Computed properties of Cd2ZnSe2Te (Immm)

The starting structure is that of CdSe (Fm-3m), with 1/3 of the Cd replaced by Zn and 1/3 of the Se replaced by Te in one ordered arrangement.

The geometry is from PBEsol (VASP, 450 eV cutoff) under symmetry constraints. Values from the machine-learned potential PET-OMat-S follow a separate relaxation.

Computing times, on virtual CPUs of a shared server
Method | k-points | One run
PBEsol (VASP) | 10×10×10 | 2.7 min on 4 CPUs
PET-OMat-S | n/a | under 1 s on 1 CPU
One run is the wall time to compute the 6-atom cell from scratch, at fixed geometry with those k-points, plus any analysis of its bands, orbitals and charges, which differs between methods.

A machine-learned potential finds that this structure, once disturbed, distorts and gains at least 57 meV per atom. The density of states is a broadened average over interpolated bands, and can be 20% or more from the value at the Fermi level itself.

data_Cd2ZnSe2Te
_symmetry_space_group_name_H-M 'Immm'
_symmetry_Int_Tables_number 71
_cell_length_a 3.935
_cell_length_b 5.642
_cell_length_c 12.149
_cell_angle_alpha 90
_cell_angle_beta 90
_cell_angle_gamma 90
loop_
_atom_site_label
_atom_site_fract_x
_atom_site_fract_y
_atom_site_fract_z
Zn1 0 0 0
Se1 0.5 0 0.1543
Cd1 0 0 0.3168
Te1 0 0.5 0

Method | Formation energy (eV/atom) | Volume per atom (Å³) | Bulk modulus (GPa) | Density of states at E_F (states/eV per atom)
PBEsol | −0.346 | 22.48 | n/a | 0.25
PET-OMat-S | −0.359 | 23.89 | 55 | n/a

It has no band gap in PBEsol, and the states at the Fermi level are mainly Te p and Se p.

At 0 K, PET-OMat-S finds it unstable, with imaginary vibration at the zone centre (down to 35i cm⁻¹).